Relaxed structures: HfTiO4

Biaxial strain was applied to HfTiO4 in the (001) plane. Positive strain is tensile. Indices refer to the conventional cell of the ordered crystal (P21). The atoms and the rest of the lattice relaxed, so that the only stress is the imposed one.

HfTiO4 (P21), -1.6% biaxial strain in the (001) plane, relaxed in PBEsol (Quantum ESPRESSO):
{"group": "P2_1", "cell": {"a": 4.866, "b": 4.953, "c": 5.173, "beta": 98.76}, "sites": [["Hf", "2a", 0.2814, 0.4621, 0.4575], ["O", "2a", 0.0599, 0.3198, 0.0839], ["O", "2a", 0.0891, 0.1498, 0.6026], ["O", "2a", 0.437, 0.7671, 0.217], ["O", "2a", 0.4438, 0.7461, 0.7391], ["Ti", "2a", 0.2774, 0.0552, 0.9633]]}

HfTiO4 (P21), -0.8% biaxial strain in the (001) plane, relaxed in PBEsol (Quantum ESPRESSO):
{"group": "P2_1", "cell": {"a": 4.906, "b": 4.993, "c": 5.142, "beta": 99.12}, "sites": [["Hf", "2a", 0.2812, 0.4616, 0.4574], ["O", "2a", 0.0597, 0.3212, 0.0821], ["O", "2a", 0.0886, 0.1486, 0.6007], ["O", "2a", 0.4387, 0.7668, 0.2179], ["O", "2a", 0.4461, 0.746, 0.7393], ["Ti", "2a", 0.2761, 0.0557, 0.963]]}

HfTiO4 (P21), +0.8% biaxial strain in the (001) plane, relaxed in PBEsol (Quantum ESPRESSO):
{"group": "P2_1", "cell": {"a": 4.985, "b": 5.074, "c": 5.087, "beta": 99.9}, "sites": [["Hf", "2a", 0.281, 0.4607, 0.4572], ["O", "2a", 0.0592, 0.3246, 0.0785], ["O", "2a", 0.0875, 0.1465, 0.5972], ["O", "2a", 0.442, 0.7661, 0.2193], ["O", "2a", 0.4511, 0.7452, 0.7393], ["Ti", "2a", 0.2734, 0.057, 0.9623]]}

HfTiO4 (P21), +1.6% biaxial strain in the (001) plane, relaxed in PBEsol (Quantum ESPRESSO):
{"group": "P2_1", "cell": {"a": 5.024, "b": 5.114, "c": 5.062, "beta": 100.31}, "sites": [["Hf", "2a", 0.281, 0.4601, 0.457], ["O", "2a", 0.0588, 0.3263, 0.0769], ["O", "2a", 0.0868, 0.1459, 0.5958], ["O", "2a", 0.4435, 0.7655, 0.2196], ["O", "2a", 0.4539, 0.7444, 0.7391], ["Ti", "2a", 0.2719, 0.0579, 0.9621]]}

HfTiO4 (P21), +1.6% biaxial strain in the (001) plane, other dimensions held, relaxed in PBEsol (Quantum ESPRESSO):
{"group": "P2_1", "cell": {"a": 5.024, "b": 5.114, "c": 5.115, "beta": 99.66}, "sites": [["Hf", "2a", 0.2805, 0.4595, 0.458], ["O", "2a", 0.0588, 0.3194, 0.0834], ["O", "2a", 0.0842, 0.1518, 0.6028], ["O", "2a", 0.4452, 0.7651, 0.2168], ["O", "2a", 0.4535, 0.7442, 0.7354], ["Ti", "2a", 0.2728, 0.06, 0.9633]]}
